TaTi2CN2 (Cm)

TaTi2CN2 was derived from TaNb2CN2 (Cm; itself made from NbN by substitution) by replacing Nb by Ti.

How was it computed?
Structure relaxed by r2SCAN in our DFT code. Also run on that structure: the hybrid HSE06 (our DFT code).

Computing times, on virtual CPUs of a shared AMD EPYC server
Method | k-points | One run
r2SCAN (our DFT code) | 14×14×7 | 2.3 min on 2 CPUs
HSE06 (our DFT code) | 11×11×6 | 2.1 min on 8 CPUs
PBEsol+DMFT (w2dynamics) | 12×12×6 | not given
One run is the wall time to compute the 6-atom cell from scratch, at fixed geometry with those k-points, plus any analysis of its bands, orbitals and charges, which differs between methods. DMFT's k-points and times are for primitive cells, which can have fewer atoms, and one run covers its bands and all the iterations of its loop.

r2SCAN tends to overstate a metal's moments. The formation energy's elemental references include diamond-cubic C. The plasma energy is the unscreened one, from the bands' slopes on the Fermi surface, which was sampled on a fine grid of its own, and not on the k-mesh. It is not the plasmon's energy, which is shifted by transitions between bands. Among metals that have been measured, Drude fits to optical data mostly come within 10% of such values for simple and noble metals. They are up to about 40% lower for transition metals and their compounds, and lower still for strongly correlated ones. The mean over directions is a root mean square. Spin-orbit coupling can matter with Ta: in tests on metals with 5d elements, it lowered the plasma energy by 5% typically and 17% at most. HSE06 tends to make a metal's bands too wide and its moments too large, so a GGA is often nearer to measurement. The spins were started parallel, and another order may lie lower.

Where are the atoms?
data_TaTi2CN2
_symmetry_space_group_name_H-M 'Cm'
_symmetry_Int_Tables_number 8
_cell_length_a 7.542
_cell_length_b 2.953
_cell_length_c 5.79
_cell_angle_alpha 90
_cell_angle_beta 104.38
_cell_angle_gamma 90
loop_
_atom_site_label
_atom_site_fract_x
_atom_site_fract_y
_atom_site_fract_z
C1 0.1097 0 0.7805
N1 0.7785 0 0.4404
N2 0.4463 0 0.1133
Ti1 0.0537 0 0.3819
Ti2 0.7233 0 0.0589
Ta1 0.3886 0 0.725

What does the calculation predict?
Method | Formation energy (eV/atom) | Spin moment per atom (μB) | Volume per atom (Å³) | Drude plasma energy (mean over directions), in eV
r2SCAN | −1.124 | 0.30 | 10.41 | 3.51
HSE06 | n/a | 0.39 | n/a | n/a

It has no band gap in r2SCAN, and the states at the Fermi level are mainly Ti d. It has none in HSE06 either. Local-orbital PBEsol in the program CP2K disagrees on the spin moment per atom, giving 0.00 μB. LDA in the program VASP disagrees on the spin moment per atom, giving 0.00 μB. Dynamical mean-field theory (PBEsol+DMFT in w2dynamics; U = 4.6 eV and J = 0.57 eV on Ti d; a static U of 6 eV on N p) describes the paramagnet at 600 K. Such results depend on U and J, and some true Mott insulators stay metals. The paramagnet is a Fermi liquid. It has a mass enhancement of 1.2 and no large unscreened d moment.

What is known of its stability?
At 0 K, PBEsol in our DFT code finds no imaginary vibration at the zone centre.